Relaxed structures: Ga2Al5N7

The amount of C in Ga2Al5N7 was varied, by putting it in place of one N atom (site 1 of 7) in cells of 42 and 14 atoms. In each cell the atoms and the lattice relaxed.

Ga2Al5N7 (R3m), relaxed in r2SCAN (VASP):
{"group": "R3m", "cell": {"a": 3.116, "c": 53.448}, "sites": [["Al", "3a", 0, 0, 0.1431], ["Al", "3a", 0, 0, 0.4294], ["Al", "3a", 0, 0, 0.5705], ["Al", "3a", 0, 0, 0.8569], ["Al", "3a", 0, 0, 0.9999], ["Ga", "3a", 0, 0, 0.2854], ["Ga", "3a", 0, 0, 0.7148], ["N", "3a", 0, 0, 0.0351], ["N", "3a", 0, 0, 0.1785], ["N", "3a", 0, 0, 0.322], ["N", "3a", 0, 0, 0.4649], ["N", "3a", 0, 0, 0.6057], ["N", "3a", 0, 0, 0.7515], ["N", "3a", 0, 0, 0.8923]]}

C substituting for N (site 1 of 7) in Ga2Al5N7 (R3m), 4.76% C, spin-polarized, relaxed in r2SCAN (VASP):
42
Lattice="-4.6821 2.7044 0.0005 4.6811 2.7026 -0.0009 -1.5578 -0.8994 -17.8979" pbc="T T T"
Al -1.528 -0.882 -17.864
Al -3.117 1.767 -17.864
Al -0.029 1.824 -17.864
N -3.123 1.789 -15.98
N -0.013 1.808 -15.98
N 3.129 1.807 -15.982
Ga 0.006 0.003 -15.288
Ga -1.57 2.707 -15.286
Ga 1.558 2.694 -15.287
N 0.001 0.001 -13.329
N -1.563 2.705 -13.328
N 1.56 2.701 -13.329
Al -1.561 0.901 -12.725
Al 1.56 0.901 -12.721
Al -0.001 3.605 -12.725
N -1.56 0.902 -10.834
N 1.561 0.901 -10.832
N 0 3.605 -10.834
Al -3.12 1.803 -10.21
Al 0.001 1.803 -10.21
Al 3.122 1.803 -10.212
N -3.119 1.804 -8.319
N 0.002 1.804 -8.319
N 3.123 1.803 -8.322
Al 0.002 0.001 -7.696
Al -1.559 2.706 -7.696
Al 1.563 2.704 -7.696
N 0.001 0.001 -5.805
N -1.558 2.708 -5.805
N 1.566 2.704 -5.806
Al -1.557 0.907 -5.186
Al 1.561 0.902 -5.186
Al 0.006 3.605 -5.186
N -1.557 0.919 -3.308
N 1.551 0.896 -3.308
N 0.016 3.599 -3.308
Ga -3.117 1.805 -2.59
Ga 0.004 1.805 -2.59
Ga 3.126 1.805 -2.603
C 3.115 1.798 -0.66
N -3.124 1.805 -0.609
N 0.001 1.799 -0.61

C substituting for N (site 1 of 7) in Ga2Al5N7 (R3m), 4.76% C, spin-polarized, relaxed in PBEsol (VASP):
42
Lattice="-4.687 2.7059 0.0002 4.6871 2.7061 -0.0004 -1.5611 -0.9013 -17.9116" pbc="T T T"
Al -1.533 -0.885 -17.88
Al -3.123 1.772 -17.879
Al -0.027 1.821 -17.88
N -3.124 1.791 -15.988
N -0.011 1.811 -15.988
N 3.136 1.811 -15.989
Ga 0.008 0.005 -15.303
Ga -1.569 2.711 -15.303
Ga 1.563 2.698 -15.303
N 0.002 0.001 -13.349
N -1.564 2.708 -13.349
N 1.563 2.704 -13.349
Al -1.562 0.902 -12.742
Al 1.563 0.902 -12.737
Al 0.001 3.608 -12.742
N -1.562 0.903 -10.845
N 1.563 0.902 -10.842
N 0.001 3.608 -10.845
Al -3.124 1.804 -10.219
Al 0 1.805 -10.22
Al 3.126 1.805 -10.221
N -3.124 1.804 -8.324
N 0 1.804 -8.324
N 3.126 1.805 -8.326
Al 0 0 -7.7
Al -1.562 2.707 -7.7
Al 1.564 2.706 -7.7
N -0.001 -0.001 -5.805
N -1.561 2.709 -5.805
N 1.566 2.705 -5.805
Al -1.561 0.906 -5.185
Al 1.561 0.901 -5.185
Al 0.004 3.607 -5.185
N -1.561 0.918 -3.3
N 1.55 0.895 -3.3
N 0.014 3.601 -3.301
Ga -3.124 1.804 -2.587
Ga 0.001 1.805 -2.587
Ga 3.126 1.805 -2.599
C 3.124 1.804 -0.661
N -3.125 1.804 -0.616
N 0 1.804 -0.616

C substituting for N (site 1 of 7) in Ga2Al5N7 (R3m), 14.3% C, spin-polarized, relaxed in r2SCAN (VASP):
14
Lattice="1.5608 2.7035 0 -1.5608 2.7035 0 0 -1.8023 18.1269" pbc="T T T"
Al 0 0 0.139
N 0 0 2.015
Ga 0 3.605 2.716
N 0 3.605 4.668
Al 0 1.802 5.282
N 0 1.802 7.167
Al 0 0 7.799
N 0 0 9.683
Al 0 3.605 10.315
N 0 3.605 12.199
Al 0 1.802 12.827
N 0 1.802 14.698
Ga 0 0 15.429
C 0 0 17.418

C substituting for N (site 1 of 7) in Ga2Al5N7 (R3m), 14.3% C, spin-polarized, relaxed in PBEsol (VASP):
14
Lattice="1.5616 2.7048 0 -1.5616 2.7048 0 0 -1.8032 18.1484" pbc="T T T"
Al 0 0 0.141
N 0 0 2.024
Ga 0 3.606 2.719
N 0 3.606 4.665
Al 0 1.803 5.283
N 0 1.803 7.172
Al 0 0 7.806
N 0 0 9.694
Al 0 3.606 10.328
N 0 3.606 12.217
Al 0 1.803 12.846
N 0 1.803 14.724
Ga 0 0 15.451
C 0 0 17.432
